Computed properties of CuFeRh2F12 (P-1)

This crystal was modelled from CuFePt2F12 (P-1; itself made from PdPtF6 by substitution) by replacing Pt by Rh.

Structure relaxed by PBE in our DFT code. Also run on that structure: r2SCAN (our DFT code). Relaxed separately: the machine-learned potential PET-OMat-S.

Computing times, on virtual CPUs of a shared Intel Xeon (Granite Rapids) server
Method | k-points | One run
PBE (our DFT code) | 7×7×4 | 91 s on 16 CPUs
r2SCAN (our DFT code) | 7×7×4 | 2.6 min on 8 CPUs
HSEsol (our DFT code) | 3×3×2 | 7.5 min on 4 CPUs
PET-OMat-S | n/a | under 1 s on 1 CPU
One run is the wall time to compute the 16-atom cell from scratch, at fixed geometry with those k-points, plus any analysis of its bands, orbitals and charges, which differs between methods.

Bulk CuFeRh2F12 was computed with parallel spins. At its relaxed geometry under PBE, one antiparallel start ends within 15 meV per magnetic atom, so the true order is left open.

Property | Method and value
Band gap (eV) | PBE gives 0.05, r2SCAN gives 0.18
Formation energy (eV/atom) | PBE gives −1.685
Spin moment per atom (μB) | PBE gives 0.44, r2SCAN gives 0.44
Volume per atom (Å³) | PBE gives 12.88, PET-OMat-S gives 12.64
Bulk modulus (GPa) | PET-OMat-S gives 36

The PBE gap is so narrow that the bands may be crossed or inverted. Local-orbital PBEsol in the program SIESTA disagrees on the volume per atom, giving 11.66 Å³.

At 0 K, PET-OMat-S finds no imaginary vibration in a supercell of 64 atoms.

The crystal is triclinic (P-1). Its primitive cell in extended XYZ format, in Å:
16
Lattice="5.1179 -0.0025 -0.0033 -2.5611 4.7874 -0.0768 -0.0042 -2.595 8.4587" pbc="T T T"
F -0.971 1.175 7.858
F 1.581 1.489 6.82
F 0.618 -1.083 7.367
F 3.503 -0.584 5.838
F 0.906 -0.226 4.702
F -0.699 1.948 5.238
F 1.647 2.416 3.677
F -0.951 2.774 2.54
F 3.252 0.242 3.141
F 0.971 0.701 1.558
F 3.524 1.015 0.52
F 1.934 3.273 1.012
Fe 0 0 0
Cu 2.557 -1.299 4.228
Rh -0.016 0.448 6.269
Rh 2.569 1.742 2.11